Nb2TeS2 (Cm)

Nb2TeS2 was built from Nb2Te3 (C2/m) by replacing 66.7% of the Te by S in an ordered pattern.

PBEsol: plane-wave DFT (GPAW), gave the structure
MACE-MPA-0: machine-learned potential, relaxed for itself
r2SCAN: meta-GGA DFT (VASP), at the PBEsol geometry
SCAN+rVV10: meta-GGA DFT (VASP), at the PBEsol geometry

Computing times, on virtual CPUs of a shared Intel Xeon server
Method | k-points | One run
PBEsol (GPAW) | 9×9×9 | 12 min on 8 CPUs
r2SCAN (VASP) | 9×9×9 | not given
SCAN+rVV10 (VASP) | 9×9×9 | not given
MACE-MPA-0 | n/a | under 1 s on 1 CPU
One run is the wall time to compute the 10-atom cell from scratch, at fixed geometry with those k-points, plus any analysis of its bands, orbitals and charges, which differs between methods.

The formation energy's elemental references include the S8 molecule. SCAN+rVV10 is the meta-GGA SCAN with nonlocal correlation for dispersion forces. The density of states is a broadened average over interpolated bands, and can be 20% or more from the value at the Fermi level itself.

The crystal is monoclinic (Cm). Its primitive cell in extended XYZ format, in Å:
10
Lattice="0 -3.2835 0 -7.2198 1.6417 -0.2217 -1.9261 1.6417 -8.6392" pbc="T T T"
Nb -1.277 -1.642 -5.209
Nb -7.334 1.642 -3.333
Nb -6.485 0 -7.946
Nb -3.314 0 -1.372
S -5.096 -1.642 -1.74
S -4.723 1.642 -7.622
S -2.475 0 -3.83
S -8.29 1.642 -7.271
Te -5.78 0 -4.945
Te -0.955 -1.642 -1.038

Property | Method and value
Formation energy (eV/atom) | PBEsol gives −0.919, MACE-MPA-0 gives −0.809
Volume per atom (Å³) | PBEsol gives 20.34, MACE-MPA-0 gives 23.33
Bulk modulus (GPa) | MACE-MPA-0 gives 27
Density of states within 0.4 eV of E_F (states/eV per atom) | PBEsol gives 0.39, r2SCAN gives 0.34, SCAN+rVV10 gives 0.33

It has no band gap in PBEsol, and the states at the Fermi level are mainly Nb d.

At 0 K, MACE-MPA-0 finds no imaginary vibration in a supercell of 80 atoms.